SrMnIn3 (Pm-3m)

This crystal was modelled from SrMnGa3 (Pm-3m) by replacing Ga by In.

How was it computed?
We optimised the atoms and lattice with plane-wave r2SCAN, keeping the symmetry. For comparison we relaxed it with the hybrid HSE06 and PBEsol.

Computing times, on virtual CPUs of a shared AMD EPYC server
Method | k-points | One run
r2SCAN | 7×7×7 | 1.9 min on 1 CPU
PBEsol | 7×7×7 | 60 s on 1 CPU
r2SCAN (second run) | 7×7×7 | 52 s on 1 CPU
PBE0-1/3 | 3×3×3 | 61 s on 2 CPUs
HSE06 | 7×7×7 | 2.3 min on 16 CPUs
PBEsol+DMFT (w2dynamics) | 10×10×10 | not given
One run is the wall time to compute the 10-atom cell from scratch, at fixed geometry with those k-points, plus any analysis of its bands, orbitals and charges, which differs between methods. Semilocal runs correct the energies, forces and stresses of PBE0-1/3 for a coarse k-mesh, and a single run's time leaves them out. DMFT's k-points and times are for primitive cells, which can have fewer atoms, and one run covers its bands and all the iterations of its loop.

The formation energy's elemental references include antiferromagnetic fcc Mn. Bulk SrMnIn3 was computed with one antiparallel order, which can lower its symmetry. At its relaxed geometry under PBEsol, the parallel order ends about 240 meV per magnetic atom higher, and no other order was tried. That test may not hold for r2SCAN, which finds much larger moments.

Where are the atoms?
The crystal is cubic (Pm-3m). Its 10-atom cell in extended XYZ format, in Å:
10
Lattice="5.1454 5.1454 0 5.1454 0 5.1454 5.1454 -5.1454 0" pbc="T T T"
Mn 7.718 -2.573 2.573
Mn 7.718 2.573 2.573
In 5.145 -2.573 2.573
In 2.573 0 2.573
In 2.573 2.573 0
In 5.145 2.573 2.573
In 7.718 0 2.573
In 2.573 -2.573 0
Sr 0 0 0
Sr 5.145 0 0

What does the calculation predict?
Formation energy (eV/atom): r2SCAN gives −0.263, HSE06 gives −0.133, PBEsol gives −0.146
Volume per atom (Å³): r2SCAN gives 27.25, HSE06 gives 28.53, PBEsol gives 25.76
Bulk modulus (GPa): r2SCAN gives 43, PBEsol gives 52
Shear modulus (GPa): r2SCAN gives 24, PBEsol gives 26

It has no band gap in r2SCAN. It has none in HSE06 either. The machine-learned potential SevenNet-l3i5 disagrees on the shear modulus, giving 7 GPa. Dynamical mean-field theory (PBEsol+DMFT in w2dynamics; U = 6 eV and J = 0.76 eV on Mn d) describes the paramagnet at 600 K. Such results depend on U and J. The paramagnet is a bad metal, in which d electrons of Mn scatter too strongly to form quasiparticles, so it has no mass enhancement. It has unscreened d moments of up to 3.1 μB.

What is known of its stability?
At 0 K, PBEsol finds no imaginary vibration at the zone centre, though the machine-learned potential SevenNet-l3i5 finds it unstable, with imaginary vibration at the zone centre (down to 59i cm⁻¹).